Relaxed structures: Ga3PAs2

In Ga3PAs2, every Ga atom was replaced by Al or In. Each began in the structure of Ga3PAs2, and the atoms and the lattice relaxed within its symmetry.

Ga3PAs2 (I-4m2), relaxed in r2SCAN+D3(BJ) (GPAW):
{"group": "I-4m2", "cell": {"a": 3.951, "c": 16.751}, "sites": [["As", "4f", 0, 0.5, 0.5851], ["Ga", "2a", 0, 0, 0], ["Ga", "4e", 0, 0, 0.3298], ["P", "2c", 0, 0.5, 0.25]]}

Ga3PAs2 (I-4m2), relaxed in MN15 (VASP):
{"group": "I-4m2", "cell": {"a": 3.934, "c": 16.779}, "sites": [["As", "4f", 0, 0.5, 0.5854], ["Ga", "2a", 0, 0, 0], ["Ga", "4e", 0, 0, 0.3293], ["P", "2c", 0, 0.5, 0.25]]}

Al3PAs2 (I-4m2), relaxed in r2SCAN+D3(BJ) (GPAW):
{"group": "I-4m2", "cell": {"a": 3.954, "c": 16.765}, "sites": [["Al", "2a", 0, 0, 0], ["Al", "4e", 0, 0, 0.3296], ["As", "4f", 0, 0.5, 0.5852], ["P", "2c", 0, 0.5, 0.25]]}

Al3PAs2 (I-4m2), relaxed in MN15 (VASP):
{"group": "I-4m2", "cell": {"a": 3.939, "c": 16.792}, "sites": [["Al", "2a", 0, 0, 0], ["Al", "4e", 0, 0, 0.3294], ["As", "4f", 0, 0.5, 0.5853], ["P", "2c", 0, 0.5, 0.25]]}

In3PAs2 (I-4m2), relaxed in r2SCAN+D3(BJ) (GPAW):
{"group": "I-4m2", "cell": {"a": 4.246, "c": 17.999}, "sites": [["As", "4f", 0, 0.5, 0.5851], ["In", "2a", 0, 0, 0], ["In", "4e", 0, 0, 0.3298], ["P", "2c", 0, 0.5, 0.25]]}

In3PAs2 (I-4m2), relaxed in MN15 (VASP):
{"group": "I-4m2", "cell": {"a": 4.226, "c": 18.021}, "sites": [["As", "4f", 0, 0.5, 0.5853], ["In", "2a", 0, 0, 0], ["In", "4e", 0, 0, 0.3295], ["P", "2c", 0, 0.5, 0.25]]}

In3PAs2 (I-4m2), relaxed in HSE06 (VASP):
{"group": "I-4m2", "cell": {"a": 4.267, "c": 18.106}, "sites": [["As", "4f", 0, 0.5, 0.5851], ["In", "2a", 0, 0, 0], ["In", "4e", 0, 0, 0.3297], ["P", "2c", 0, 0.5, 0.25]]}

Al3PAs2 (I-4m2), held on the lattice of Ga3PAs2, relaxed in r2SCAN (VASP):
{"group": "I-4m2", "cell": {"a": 3.956, "c": 16.775}, "sites": [["Al", "2a", 0, 0, 0], ["Al", "4e", 0, 0, 0.3295], ["As", "4f", 0, 0.5, 0.5852], ["P", "2c", 0, 0.5, 0.25]]}

Al3PAs2 (I-4m2), held on the lattice of Ga3PAs2, relaxed in PBEsol (VASP):
{"group": "I-4m2", "cell": {"a": 3.95, "c": 16.743}, "sites": [["Al", "2a", 0, 0, 0], ["Al", "4e", 0, 0, 0.3293], ["As", "4f", 0, 0.5, 0.5854], ["P", "2c", 0, 0.5, 0.25]]}

Al3PAs2 (I-4m2), held on the lattice of Ga3PAs2, relaxed in LDA (GPAW):
{"group": "I-4m2", "cell": {"a": 3.937, "c": 16.683}, "sites": [["Al", "2a", 0, 0, 0], ["Al", "4e", 0, 0, 0.3295], ["As", "4f", 0, 0.5, 0.5853], ["P", "2c", 0, 0.5, 0.25]]}

Al3PAs2 (I-4m2), held on the lattice of Ga3PAs2, relaxed in r2SCAN+D3(BJ) (GPAW):
{"group": "I-4m2", "cell": {"a": 3.951, "c": 16.75}, "sites": [["Al", "2a", 0, 0, 0], ["Al", "4e", 0, 0, 0.3296], ["As", "4f", 0, 0.5, 0.5852], ["P", "2c", 0, 0.5, 0.25]]}

Al3PAs2 (I-4m2), held on the lattice of Ga3PAs2, relaxed in MN15 (VASP):
{"group": "I-4m2", "cell": {"a": 3.934, "c": 16.779}, "sites": [["Al", "2a", 0, 0, 0], ["Al", "4e", 0, 0, 0.3294], ["As", "4f", 0, 0.5, 0.5853], ["P", "2c", 0, 0.5, 0.25]]}

Al3PAs2 (I-4m2), held on the lattice of Ga3PAs2, relaxed in HSE06 (VASP):
{"group": "I-4m2", "cell": {"a": 3.963, "c": 16.825}, "sites": [["Al", "2a", 0, 0, 0], ["Al", "4e", 0, 0, 0.3295], ["As", "4f", 0, 0.5, 0.5853], ["P", "2c", 0, 0.5, 0.25]]}
